Crystal record: PbSi4C3Ge2 (Cm)

PbSi4C3Ge2 was derived from SnSi4C3Ge2 (Cm; itself made from SiC by substitution) by replacing Sn by Pb.

Method
Structure relaxed by r2SCAN in our DFT code. Relaxed separately: the machine-learned potential PET-OMAD-S and the hybrid HSE06 (our DFT code).

Computing times, on virtual CPUs of a shared AMD EPYC server
Method | k-points | One run
r2SCAN (our DFT code) | 9×9×9 | 4.2 min on 1 CPU
HLE17 (VASP) | 9×9×9 | not given
r2SCAN+rVV10 (our DFT code) | 9×9×9 | 2.2 min on 1 CPU
HSE06 (our DFT code) | 9×9×9 | 87 s on 12 CPUs
HSE12 (our DFT code) | 9×9×9 | 90 s on 12 CPUs
PET-OMAD-S | n/a | under 1 s on 1 CPU
One run is the wall time to compute the 10-atom cell from scratch, at fixed geometry with those k-points, plus any analysis of its bands, orbitals and charges, which differs between methods.

The formation energy's elemental references include diamond-cubic C. The density of states is a broadened average over interpolated bands, and can be 20% or more from the value at the Fermi level itself.

Structure
The crystal is monoclinic (Cm). Its primitive cell in POSCAR format:
PbSi4C3Ge2
1.0
0 -3.5054 0
-5.6597 1.7527 -0.024
-1.574 1.7527 -7.7331
C Si Ge Pb
3 4 2 1
Direct
0.9599 0.995 0.9249
0.1962 0.5908 0.8016
0.4145 0.2019 0.627
0.2361 0.8677 0.6045
0.4006 0.4 0.4013
0.7905 0.6691 0.912
0.0035 0.2643 0.7426
0.6135 0.7957 0.4313
0.8198 0.4375 0.2022
0.5653 0.028 0.1027

Stability
At 0 K, r2SCAN finds no imaginary vibration at the zone centre. In r2SCAN it is unstable against its elements.

Properties
Property | r2SCAN | PET-OMAD-S | HSE06
Formation energy (eV/atom) | 0.333 | 0.339 | 0.381
Volume per atom (Å³) | 15.33 | 15.21 | 15.23
Bulk modulus (GPa) | n/a | 121 | n/a
Density of states at E_F (states/eV per atom) | 0.09 | n/a | n/a
Highest phonon at Γ (cm⁻¹) | 829 | 818 | n/a

It has no band gap in r2SCAN. The tight-binding model GFN1-xTB has no result, as it failed a test of convergence.